Relaxed structures: La2YAlO6

In La2YAlO6, every Y atom was replaced by Lu or Bi. Each began in the structure of La2YAlO6, and the atoms and the lattice relaxed within its symmetry.

La2YAlO6 (P-6m2), unstable to distortion according to a learned potential, relaxed in SCAN (VASP):
{"group": "P-6m2", "cell": {"a": 3.802, "c": 12.035}, "sites": [["Al", "1f", "2/3", "1/3", 0.5], ["La", "2g", 0, 0, 0.2715], ["O", "1a", 0, 0, 0], ["O", "1b", 0, 0, 0.5], ["O", "2h", "1/3", "2/3", 0.184], ["O", "2i", "2/3", "1/3", 0.3552], ["Y", "1c", "1/3", "2/3", 0]]}

La2BiAlO6 (P-6m2), unstable to distortion according to a learned potential, relaxed in SCAN (VASP):
{"group": "P-6m2", "cell": {"a": 3.871, "c": 12.085}, "sites": [["Al", "1f", "2/3", "1/3", 0.5], ["Bi", "1c", "1/3", "2/3", 0], ["La", "2g", 0, 0, 0.2765], ["O", "1a", 0, 0, 0], ["O", "1b", 0, 0, 0.5], ["O", "2h", "1/3", "2/3", 0.1926], ["O", "2i", "2/3", "1/3", 0.3568]]}

La2BiAlO6 (P-6m2), held on the lattice of La2YAlO6, relaxed in r2SCAN (VASP):
{"group": "P-6m2", "cell": {"a": 3.811, "c": 12.057}, "sites": [["Al", "1f", "2/3", "1/3", 0.5], ["Bi", "1c", "1/3", "2/3", 0], ["La", "2g", 0, 0, 0.2757], ["O", "1a", 0, 0, 0], ["O", "1b", 0, 0, 0.5], ["O", "2h", "1/3", "2/3", 0.1912], ["O", "2i", "2/3", "1/3", 0.3567]]}

La2BiAlO6 (P-6m2), held on the lattice of La2YAlO6, relaxed in PBE (VASP):
{"group": "P-6m2", "cell": {"a": 3.827, "c": 12.129}, "sites": [["Al", "1f", "2/3", "1/3", 0.5], ["Bi", "1c", "1/3", "2/3", 0], ["La", "2g", 0, 0, 0.2759], ["O", "1a", 0, 0, 0], ["O", "1b", 0, 0, 0.5], ["O", "2h", "1/3", "2/3", 0.1918], ["O", "2i", "2/3", "1/3", 0.3564]]}
